Relaxed structures: Y4O

In Y4O, one O atom in 8 was replaced by N, F or Cl. All runs used one cell of 40 atoms, in which the atoms and the lattice relaxed.

Y4O (Pm-3m), relaxed in r2SCAN+D3(BJ):
{"group": "Pm-3m", "cell": {"a": 4.939}, "sites": [["O", "1b", 0.5, 0.5, 0.5], ["Y", "1a", 0, 0, 0], ["Y", "3c", 0, 0.5, 0.5]]}

N substituting for O in Y4O (Pm-3m), 1 in 8, relaxed in r2SCAN:
{"group": "Pm-3m", "cell": {"a": 9.938}, "sites": [["N", "1a", 0, 0, 0], ["O", "1b", 0.5, 0.5, 0.5], ["O", "3c", 0, 0.5, 0.5], ["O", "3d", 0, 0, 0.5], ["Y", "6e", 0, 0, 0.2476], ["Y", "6f", 0.2501, 0.5, 0.5], ["Y", "8g", 0.2515, 0.2515, 0.2515], ["Y", "12h", 0, 0.2502, 0.5]]}

N substituting for O in Y4O (Pm-3m), 1 in 8, relaxed in PBEsol:
{"group": "Pm-3m", "cell": {"a": 9.774}, "sites": [["N", "1a", 0, 0, 0], ["O", "1b", 0.5, 0.5, 0.5], ["O", "3c", 0, 0.5, 0.5], ["O", "3d", 0, 0, 0.5], ["Y", "6e", 0, 0, 0.2478], ["Y", "6f", 0.2501, 0.5, 0.5], ["Y", "8g", 0.2516, 0.2516, 0.2516], ["Y", "12h", 0, 0.2503, 0.5]]}

N substituting for O in Y4O (Pm-3m), 1 in 8, relaxed in r2SCAN+D3(BJ):
{"group": "Pm-3m", "cell": {"a": 9.883}, "sites": [["N", "1a", 0, 0, 0], ["O", "1b", 0.5, 0.5, 0.5], ["O", "3c", 0, 0.5, 0.5], ["O", "3d", 0, 0, 0.5], ["Y", "6e", 0, 0, 0.2479], ["Y", "6f", 0.2501, 0.5, 0.5], ["Y", "8g", 0.2515, 0.2515, 0.2515], ["Y", "12h", 0, 0.2503, 0.5]]}

F substituting for O in Y4O (Pm-3m), 1 in 8, relaxed in r2SCAN:
{"group": "Pm-3m", "cell": {"a": 9.969}, "sites": [["F", "1a", 0, 0, 0], ["O", "1b", 0.5, 0.5, 0.5], ["O", "3c", 0, 0.5, 0.5], ["O", "3d", 0, 0, 0.5], ["Y", "6e", 0, 0, 0.2629], ["Y", "6f", 0.2511, 0.5, 0.5], ["Y", "8g", 0.2485, 0.2485, 0.2485], ["Y", "12h", 0, 0.2523, 0.5]]}

F substituting for O in Y4O (Pm-3m), 1 in 8, relaxed in PBEsol:
{"group": "Pm-3m", "cell": {"a": 9.797}, "sites": [["F", "1a", 0, 0, 0], ["O", "1b", 0.5, 0.5, 0.5], ["O", "3c", 0, 0.5, 0.5], ["O", "3d", 0, 0, 0.5], ["Y", "6e", 0, 0, 0.2612], ["Y", "6f", 0.2507, 0.5, 0.5], ["Y", "8g", 0.2483, 0.2483, 0.2483], ["Y", "12h", 0, 0.2514, 0.5]]}

F substituting for O in Y4O (Pm-3m), 1 in 8, relaxed in r2SCAN+D3(BJ):
{"group": "Pm-3m", "cell": {"a": 9.91}, "sites": [["F", "1a", 0, 0, 0], ["O", "1b", 0.5, 0.5, 0.5], ["O", "3c", 0, 0.5, 0.5], ["O", "3d", 0, 0, 0.5], ["Y", "6e", 0, 0, 0.2618], ["Y", "6f", 0.2509, 0.5, 0.5], ["Y", "8g", 0.2484, 0.2484, 0.2484], ["Y", "12h", 0, 0.2518, 0.5]]}

Cl substituting for O in Y4O (Pm-3m), 1 in 8, relaxed in r2SCAN:
{"group": "Pm-3m", "cell": {"a": 10.046}, "sites": [["Cl", "1a", 0, 0, 0], ["O", "1b", 0.5, 0.5, 0.5], ["O", "3c", 0, 0.5, 0.5], ["O", "3d", 0, 0, 0.5], ["Y", "6e", 0, 0, 0.2747], ["Y", "6f", 0.2531, 0.5, 0.5], ["Y", "8g", 0.2497, 0.2497, 0.2497], ["Y", "12h", 0, 0.2572, 0.5]]}

Cl substituting for O in Y4O (Pm-3m), 1 in 8, relaxed in PBEsol:
{"group": "Pm-3m", "cell": {"a": 9.863}, "sites": [["Cl", "1a", 0, 0, 0], ["O", "1b", 0.5, 0.5, 0.5], ["O", "3c", 0, 0.5, 0.5], ["O", "3d", 0, 0, 0.5], ["Y", "6e", 0, 0, 0.2707], ["Y", "6f", 0.2518, 0.5, 0.5], ["Y", "8g", 0.2491, 0.2491, 0.2491], ["Y", "12h", 0, 0.2551, 0.5]]}

Cl substituting for O in Y4O (Pm-3m), 1 in 8, relaxed in r2SCAN+D3(BJ):
{"group": "Pm-3m", "cell": {"a": 9.984}, "sites": [["Cl", "1a", 0, 0, 0], ["O", "1b", 0.5, 0.5, 0.5], ["O", "3c", 0, 0.5, 0.5], ["O", "3d", 0, 0, 0.5], ["Y", "6e", 0, 0, 0.2731], ["Y", "6f", 0.2526, 0.5, 0.5], ["Y", "8g", 0.2494, 0.2494, 0.2494], ["Y", "12h", 0, 0.2563, 0.5]]}
